Computed properties of Ti3Se2Te4 (P-6m2)

This crystal was built from Mo3Se2Te4 (P-6m2) by replacing Mo by V, then replacing V by Ti.

How was it computed?
We optimised the atoms and lattice with plane-wave r2SCAN+rVV10 in our DFT code, keeping the symmetry. We then ran v2-sregTM (VASP) and optB86b-vdW (VASP) on the result. For comparison we relaxed it with rVV10 (our DFT code).

Computing times, on virtual CPUs of a shared AMD EPYC server
Method | k-points | One run
r2SCAN+rVV10 (our DFT code) | 11×11×2 | 1.7 min on 1 CPU
r2SCAN+rVV10 (VASP) | 11×11×2 | not given
rVV10 (our DFT code) | 11×11×2 | 77 s on 1 CPU
optB86b-vdW (VASP) | 11×11×2 | not given
v2-sregTM (VASP) | 11×11×2 | not given
r2SCAN (GPAW) | 11×11×2 | not given
HISS (our DFT code) | 6×6×1 | 64 s on 2 CPUs
HSE06 (our DFT code) | 10×10×2 | 71 s on 8 CPUs
PBEsol+DMFT (w2dynamics) | 10×10×2 | not given
One run is the wall time to compute the 9-atom cell from scratch, at fixed geometry with those k-points, plus any analysis of its bands, orbitals and charges, which differs between methods. DMFT's k-points and times are for primitive cells, which can have fewer atoms, and one run covers its bands and all the iterations of its loop.

v2-sregTM is a simplified and regularised form of Tao and Mo's meta-GGA. The density of states is a broadened average over interpolated bands, and can be 20% or more from the value at the Fermi level itself.

What does the calculation predict?
Formation energy (eV/atom): r2SCAN+rVV10 gives −0.840, rVV10 gives −0.647
Volume per atom (Å³): r2SCAN+rVV10 gives 26.78, rVV10 gives 27.17
Density of states at E_F (states/eV per atom): r2SCAN+rVV10 gives 0.42, rVV10 gives 0.62, v2-sregTM gives 0.52, optB86b-vdW gives 0.61
Highest phonon at Γ (cm⁻¹): rVV10 gives 264

It has no band gap in r2SCAN+rVV10, and the states at the Fermi level are mainly Ti d. Dynamical mean-field theory (PBEsol+DMFT in w2dynamics; U = 3.7 eV and J = 0.57 eV on Ti d; a static U of 3 eV on Se p and 2 eV on Te p) describes the paramagnet at 600 K. Such results depend on U and J, and some true Mott insulators stay metals. The paramagnet is a Fermi liquid. It has a mass enhancement of 1.1 and no large unscreened d moment.

What is known of its stability?
At 0 K, rVV10 finds a vibration that is very soft or unstable.

Where are the atoms?
data_Ti3Se2Te4
_symmetry_space_group_name_H-M 'P-6m2'
_symmetry_Int_Tables_number 187
_cell_length_a 3.659
_cell_length_b 3.659
_cell_length_c 20.783
_cell_angle_alpha 90
_cell_angle_beta 90
_cell_angle_gamma 120
loop_
_atom_site_label
_atom_site_fract_x
_atom_site_fract_y
_atom_site_fract_z
Se1 0 0 0.0749
Ti1 0.6667 0.3333 0
Ti2 0 0 0.3176
Te1 0.6667 0.3333 0.2316
Te2 0.6667 0.3333 0.4034